Crystal record: Sn2Pb2HgSe5 (Cm)

Sn2Pb2HgSe5 was modelled from Sn4HgSe5 (C2/m) by replacing 50% of the Sn by Pb in an ordered pattern.

We optimised the atoms and lattice with plane-wave r2SCAN in VASP, keeping the symmetry. We then ran the hybrid HSE06 (VASP) on the result. For comparison we relaxed it with PBEsol (VASP).

Computing times, on virtual CPUs of a shared Intel Xeon server
Method | k-points | One run
r2SCAN (VASP) | 7×7×7 | not given
r2SCAN (GPAW) | 7×7×7 | 31 min on 8 CPUs
PBEsol (VASP) | 7×7×7 | not given
MS-B86bl (VASP) | 7×7×7 | not given
HSE06 (VASP) | 4×4×4 | not given
One run is the wall time to compute the 10-atom cell from scratch, at fixed geometry with those k-points, plus any analysis of its bands, orbitals and charges, which differs between methods.

A machine-learned potential finds that this structure, once disturbed, distorts and gains at least 9 meV per atom. Spin-orbit coupling is left out of the properties listed below, though the crystal holds Hg and Pb.

Method | Band gap (eV) | Formation energy (eV/atom) | Volume per atom (Å³)
r2SCAN | 0.25 | −0.452 | 27.86
HSE06 | 0.49 | n/a | n/a
PBEsol | 0.00 | −0.402 | 26.63

At 0 K, the machine-learned potential MACE-MPA-0 finds a vibration that is very soft or unstable.

data_Sn2Pb2HgSe5
_symmetry_space_group_name_H-M 'Cm'
_symmetry_Int_Tables_number 8
_cell_length_a 14.232
_cell_length_b 4.24
_cell_length_c 10.376
_cell_angle_alpha 90
_cell_angle_beta 117.14
_cell_angle_gamma 90
loop_
_atom_site_label
_atom_site_fract_x
_atom_site_fract_y
_atom_site_fract_z
Se1 0.9941 0 0.4918
Se2 0.7757 0 0.6839
Se3 0.2015 0 0.304
Se4 0.5903 0 0.9053
Se5 0.3963 0 0.0663
Pb1 0.8065 0 0.2011
Sn1 0.204 0 0.8094
Sn2 0.6059 0 0.4064
Pb2 0.4058 0 0.6099
Hg1 0.0201 0 0.0218

Sn has 6 Se at 2.79 to 3.43 Å; Hg has 5 Se at 2.84 to 2.92 Å; Pb has 6 Se at 2.98 to 3.21 Å.